Crystal record: Bi4SeS2 (R-3m)

The starting structure is a calculated one, made by putting other elements into a structure from the Materials Project or the Crystallography Open Database and relaxing it with the learned potential PET-OMat.

Structure relaxed by r2SCAN+rVV10 in our DFT code. Relaxed separately: rVV10 (our DFT code).

Computing times, on virtual CPUs of a shared AMD EPYC server
Method | k-points | One run
r2SCAN+rVV10 (our DFT code) | 10×10×10 | 92 s on 2 CPUs
r2SCAN+rVV10 (VASP) | 10×10×10 | not given
rVV10 (our DFT code) | 10×10×10 | 71 s on 1 CPU
r2SCAN+SOC (our DFT code) | 10×10×10 | 2.3 min on 4 CPUs
mBEEF (VASP) | 10×10×10 | not given
HSE06 (our DFT code) | 10×10×10 | 79 s on 16 CPUs
One run is the wall time to compute the 7-atom cell from scratch, at fixed geometry with those k-points, plus any analysis of its bands, orbitals and charges, which differs between methods.

The formation energy's elemental references include the S8 molecule. The density of states is a broadened average over interpolated bands, and can be 20% or more from the value at the Fermi level itself.

The crystal is trigonal, R-3m (No. 166, hexagonal axes), with a = 4.208 Å, c = 39.908 Å. Its sites are S 6c (0, 0, 0.4143); Se 3a (0, 0, 0); Bi 6c (0, 0, 0.1447), 6c (0, 0, 0.2862).

Formation energy (eV/atom): r2SCAN+rVV10 gives −0.309, rVV10 gives −0.307
Volume per atom (Å³): r2SCAN+rVV10 gives 29.14, rVV10 gives 30.19
Density of states at E_F (states/eV per atom): r2SCAN+rVV10 gives 0.14, rVV10 gives 0.18

It has no band gap in r2SCAN+rVV10, and the states at the Fermi level are mainly Bi p. It has none in HSE06 either.